Relaxed structures: WB2

In WB2, every W atom was replaced by Mo or Ta. Each began in the structure of WB2, and the atoms and the lattice relaxed within its symmetry.

WB2 (Pmmn), relaxed in r2SCAN (VASP):
{"group": "Pmmn", "origin": 2, "cell": {"a": 2.923, "b": 4.647, "c": 4.216}, "sites": [["B", "4e", 0.25, 0.057, 0.6156], ["W", "2a", 0.25, 0.25, 0.1211]]}

WB2 (Pmmn), relaxed in PBEsol (VASP):
{"group": "Pmmn", "origin": 2, "cell": {"a": 2.907, "b": 4.627, "c": 4.211}, "sites": [["B", "4e", 0.25, 0.0565, 0.6159], ["W", "2a", 0.25, 0.25, 0.1201]]}

WB2 (Pmmn), relaxed in LDA (GPAW):
{"group": "Pmmn", "origin": 2, "cell": {"a": 2.884, "b": 4.594, "c": 4.181}, "sites": [["B", "4e", 0.25, 0.0567, 0.6156], ["W", "2a", 0.25, 0.25, 0.1201]]}

WB2 (Pmmn), relaxed in TM (VASP):
{"group": "Pmmn", "origin": 2, "cell": {"a": 2.904, "b": 4.627, "c": 4.215}, "sites": [["B", "4e", 0.25, 0.0567, 0.6152], ["W", "2a", 0.25, 0.25, 0.12]]}

MoB2 (Pmmn), relaxed in PBEsol (VASP):
{"group": "Pmmn", "origin": 2, "cell": {"a": 2.904, "b": 4.606, "c": 4.211}, "sites": [["B", "4e", 0.25, 0.0559, 0.6163], ["Mo", "2a", 0.25, 0.25, 0.1199]]}

MoB2 (Pmmn), relaxed in LDA (GPAW):
{"group": "Pmmn", "origin": 2, "cell": {"a": 2.88, "b": 4.574, "c": 4.181}, "sites": [["B", "4e", 0.25, 0.0562, 0.616], ["Mo", "2a", 0.25, 0.25, 0.1198]]}

MoB2 (Pmmn), relaxed in TM (VASP):
{"group": "Pmmn", "origin": 2, "cell": {"a": 2.903, "b": 4.611, "c": 4.222}, "sites": [["B", "4e", 0.25, 0.0562, 0.6154], ["Mo", "2a", 0.25, 0.25, 0.1196]]}

TaB2 (Pmmn), relaxed in PBEsol (VASP):
{"group": "Pmmn", "origin": 2, "cell": {"a": 2.978, "b": 4.8, "c": 4.33}, "sites": [["B", "4e", 0.25, 0.0597, 0.6098], ["Ta", "2a", 0.25, 0.25, 0.12]]}

TaB2 (Pmmn), relaxed in LDA (GPAW):
{"group": "Pmmn", "origin": 2, "cell": {"a": 2.954, "b": 4.764, "c": 4.3}, "sites": [["B", "4e", 0.25, 0.0596, 0.6092], ["Ta", "2a", 0.25, 0.25, 0.12]]}

TaB2 (Pmmn), relaxed in TM (VASP):
{"group": "Pmmn", "origin": 2, "cell": {"a": 2.977, "b": 4.798, "c": 4.335}, "sites": [["B", "4e", 0.25, 0.0599, 0.6095], ["Ta", "2a", 0.25, 0.25, 0.1202]]}

TaB2 (Pmmn), held on the lattice of WB2, relaxed in r2SCAN (VASP):
{"group": "Pmmn", "origin": 2, "cell": {"a": 2.922, "b": 4.648, "c": 4.216}, "sites": [["B", "4e", 0.25, 0.0585, 0.6088], ["Ta", "2a", 0.25, 0.25, 0.1169]]}

TaB2 (Pmmn), held on the lattice of WB2, relaxed in PBEsol (VASP):
{"group": "Pmmn", "origin": 2, "cell": {"a": 2.907, "b": 4.627, "c": 4.21}, "sites": [["B", "4e", 0.25, 0.0577, 0.609], ["Ta", "2a", 0.25, 0.25, 0.1157]]}

TaB2 (Pmmn), held on the lattice of WB2, relaxed in LDA (GPAW):
{"group": "Pmmn", "origin": 2, "cell": {"a": 2.884, "b": 4.594, "c": 4.181}, "sites": [["B", "4e", 0.25, 0.0576, 0.6084], ["Ta", "2a", 0.25, 0.25, 0.1154]]}

TaB2 (Pmmn), held on the lattice of WB2, relaxed in TM (VASP):
{"group": "Pmmn", "origin": 2, "cell": {"a": 2.905, "b": 4.627, "c": 4.215}, "sites": [["B", "4e", 0.25, 0.0579, 0.6088], ["Ta", "2a", 0.25, 0.25, 0.116]]}
